Relaxed structures: Co4Pd3

The amount of Ir in Co4Pd3 was varied, by putting it in place of one Co atom (site 2 of 8) in cells of 42 and 14 atoms. In each cell the atoms and the lattice relaxed.

Co4Pd3 (P3m1), spin-polarized, relaxed in PBEsol:
{"group": "P3m1", "cell": {"a": 2.627, "c": 29.131}, "sites": [["Co", "1a", 0, 0, 0.2419], ["Co", "1a", 0, 0, 0.8224], ["Co", "1c", "2/3", "1/3", 0.0325], ["Co", "1c", "2/3", "1/3", 0.1784], ["Co", "1c", "2/3", "1/3", 0.4676], ["Co", "1c", "2/3", "1/3", 0.6122], ["Co", "1c", "2/3", "1/3", 0.7577], ["Co", "1c", "2/3", "1/3", 0.8872], ["Pd", "1a", 0, 0, 0.1051], ["Pd", "1a", 0, 0, 0.396], ["Pd", "1a", 0, 0, 0.5399], ["Pd", "1a", 0, 0, 0.6848], ["Pd", "1a", 0, 0, 0.96], ["Pd", "1c", "2/3", "1/3", 0.3143]]}

Ir substituting for Co (site 2 of 8) in Co4Pd3 (P3m1), 4.17% Ir, spin-polarized, relaxed in r2SCAN:
{"group": "P31m", "cell": {"a": 4.595, "c": 29.621}, "sites": [["Co", "1a", 0, 0, 0.1148], ["Co", "1a", 0, 0, 0.2422], ["Co", "1a", 0, 0, 0.3871], ["Co", "1a", 0, 0, 0.5318], ["Co", "1a", 0, 0, 0.9695], ["Co", "2b", "1/3", "2/3", 0.1149], ["Co", "2b", "1/3", "2/3", 0.2419], ["Co", "2b", "1/3", "2/3", 0.3867], ["Co", "2b", "1/3", "2/3", 0.5315], ["Co", "2b", "1/3", "2/3", 0.8213], ["Co", "2b", "1/3", "2/3", 0.9695], ["Co", "3c", 0, 0.6536, 0.7557], ["Co", "3c", 0, 0.6673, 0.1784], ["Ir", "1a", 0, 0, 0.8209], ["Pd", "1a", 0, 0, 0.6849], ["Pd", "2b", "1/3", "2/3", 0.6838], ["Pd", "3c", 0, 0.6655, 0.8969], ["Pd", "3c", 0, 0.6665, 0.6028], ["Pd", "3c", 0, 0.6667, 0.0424], ["Pd", "3c", 0, 0.6668, 0.4591], ["Pd", "3c", 0, 0.6669, 0.3145]]}

Ir substituting for Co (site 2 of 8) in Co4Pd3 (P3m1), 4.17% Ir, spin-polarized, relaxed in PBEsol:
{"group": "P31m", "cell": {"a": 4.555, "c": 29.284}, "sites": [["Co", "1a", 0, 0, 0.1139], ["Co", "1a", 0, 0, 0.2426], ["Co", "1a", 0, 0, 0.3875], ["Co", "1a", 0, 0, 0.5313], ["Co", "1a", 0, 0, 0.9693], ["Co", "2b", "1/3", "2/3", 0.1139], ["Co", "2b", "1/3", "2/3", 0.2426], ["Co", "2b", "1/3", "2/3", 0.3875], ["Co", "2b", "1/3", "2/3", 0.5313], ["Co", "2b", "1/3", "2/3", 0.8213], ["Co", "2b", "1/3", "2/3", 0.9692], ["Co", "3c", 0, 0.657, 0.7558], ["Co", "3c", 0, 0.6666, 0.1784], ["Ir", "1a", 0, 0, 0.8212], ["Pd", "1a", 0, 0, 0.6844], ["Pd", "2b", "1/3", "2/3", 0.6836], ["Pd", "3c", 0, 0.6651, 0.8973], ["Pd", "3c", 0, 0.6666, 0.0414], ["Pd", "3c", 0, 0.6666, 0.3152], ["Pd", "3c", 0, 0.6666, 0.4594], ["Pd", "3c", 0, 0.6669, 0.6026]]}

Ir substituting for Co (site 2 of 8) in Co4Pd3 (P3m1), 12.5% Ir, spin-polarized, relaxed in r2SCAN:
14
Lattice="2.6697 0 0 -1.3348 2.312 0 0 0 29.6961" pbc="T T T"
Co 1.335 0.771 0.817
Pd 0 0 2.934
Ir 1.335 0.771 5.321
Co 0 0 7.363
Pd 1.335 0.771 9.474
Pd 0 0 11.874
Co 1.335 0.771 13.968
Pd 0 0 16.109
Co 1.335 0.771 18.222
Pd 0 0 20.347
Co 1.335 0.771 22.489
Co 0 0 24.361
Co 1.335 0.771 26.227
Pd 0 0 28.366

Ir substituting for Co (site 2 of 8) in Co4Pd3 (P3m1), 12.5% Ir, spin-polarized, relaxed in PBEsol:
14
Lattice="2.6478 0 0 -1.3239 2.2931 0 0 0 29.3583" pbc="T T T"
Co 1.324 0.764 0.819
Pd 0 0 2.907
Ir 1.324 0.764 5.259
Co 0 0 7.274
Pd 1.324 0.764 9.366
Pd 0 0 11.734
Co 1.324 0.764 13.806
Pd 0 0 15.902
Co 1.324 0.764 17.997
Pd 0 0 20.101
Co 1.324 0.764 22.215
Co 0 0 24.087
Co 1.324 0.764 25.966
Pd 0 0 28.076
